Relaxed structures: InAl2AsSb2

One point defect at a time was put into InAl2AsSb2: Sb-on-Al antisite; As vacancy; In interstitial. The perfect cell has 30 atoms. Its lattice was held, and the atoms relaxed.

A neutral Sb-on-Al antisite in InAl2AsSb2 (I-4m2), 30-atom cell, relaxed in LDA (VASP):
30
Lattice="-8.6083 4.3041 0 4.3041 8.6083 0 2.1521 -6.4562 -9.0785" pbc="T T T"
In -2.152 -2.152 -9.039
In 2.122 -2.177 -9.004
In -2.122 6.481 -9.004
Sb 0 2.152 -7.455
Sb 4.306 2.124 -7.365
Sb -4.306 2.18 -7.365
Sb -0.047 -2.166 -7.278
Sb -4.257 -2.138 -7.278
Al -0.013 0.067 -5.86
Al 0.013 4.237 -5.86
Al -4.277 0.071 -5.825
Al 4.277 4.233 -5.825
Al -4.304 4.304 -5.822
As 2.133 -0.128 -4.565
As -2.136 0.42 -4.603
As 2.136 3.884 -4.603
As -2.133 4.432 -4.565
As -2.152 8.608 -4.564
Sb 2.152 6.456 -3.455
Al -6.466 2.091 -3.253
Al -2.143 6.518 -3.253
Al 2.139 1.917 -3.202
Al -2.139 2.387 -3.202
Sb -4.314 2.2 -1.729
Sb 0 2.152 -1.67
Sb -4.294 6.408 -1.729
Sb -0.05 6.447 -1.645
Sb -4.254 10.77 -1.645
In -4.346 8.547 -0.026
In 0.042 8.669 -0.026

A neutral As vacancy in InAl2AsSb2 (I-4m2), 30-atom cell, relaxed in LDA (VASP):
29
Lattice="-8.6083 4.3041 0 4.3041 8.6083 0 2.1521 -6.4562 -9.0785" pbc="T T T"
In 2.035 -2.295 -9.016
In -2.146 -2.169 -8.974
In 2.114 2.179 -8.974
In -2.067 2.305 -9.016
Sb -4.32 2.157 -7.4
Sb 4.402 2.21 -7.422
Sb -0.13 6.409 -7.422
Sb -0.07 -2.353 -7.113
Sb 0.038 2.364 -7.113
Al -4.335 -0.013 -5.913
Al -4.305 4.328 -5.913
Al -0.016 0.005 -5.829
Al 4.169 4.012 -5.448
Al 0.103 4.607 -5.448
As -2.219 -0.026 -4.557
As 2.186 0.036 -4.557
As -2.221 4.347 -4.485
As -2.116 8.576 -4.485
Al 2.503 2.365 -3.571
Al 1.769 6.253 -3.571
Al -6.482 2.161 -3.235
Al -2.158 2.154 -3.235
Al -2.168 6.461 -3.114
Sb 0.2 2.26 -1.974
Sb 4.072 6.359 -1.974
Sb -4.32 2.157 -1.673
Sb -0.041 6.416 -1.571
Sb -4.295 6.507 -1.571
In -0.016 0.005 -0.304

A neutral In interstitial in InAl2AsSb2 (I-4m2), 30-atom cell, relaxed in LDA (VASP):
31
Lattice="-8.6083 4.3041 0 4.3041 8.6083 0 2.1521 -6.4562 -9.0785" pbc="T T T"
In -2.487 -2.22 -8.975
In 2.348 -2.223 -8.975
In 2.083 2.083 -9.046
Sb -0.069 -2.222 -7.456
Sb -0.058 2.065 -7.342
Sb 4.224 2.1 -7.342
Sb -4.182 2.085 -7.232
Sb -0.261 6.385 -7.232
Al -0.05 -0.116 -5.877
Al 4.215 4.282 -5.877
Al -4.374 -0.069 -5.763
Al -0.079 4.197 -5.807
Al -4.364 4.273 -5.807
As -2.186 -0.202 -4.591
As 2.081 -0.058 -4.582
As 2.085 4.223 -4.582
As -2.257 8.672 -4.591
As -2.222 4.235 -4.538
Al -2.225 1.929 -3.334
Al -6.558 2.149 -3.26
Al 2.083 2.083 -3.327
Al 2.115 6.321 -3.26
Al -2.218 6.54 -3.334
Sb -4.42 2.052 -1.732
Sb -0.019 2.064 -1.748
Sb -4.424 6.405 -1.748
Sb -0.023 6.417 -1.732
Sb -4.374 10.691 -1.717
In -2.221 4.235 -1.592
In -4.309 8.544 -0.014
In 4.17 8.534 -0.014
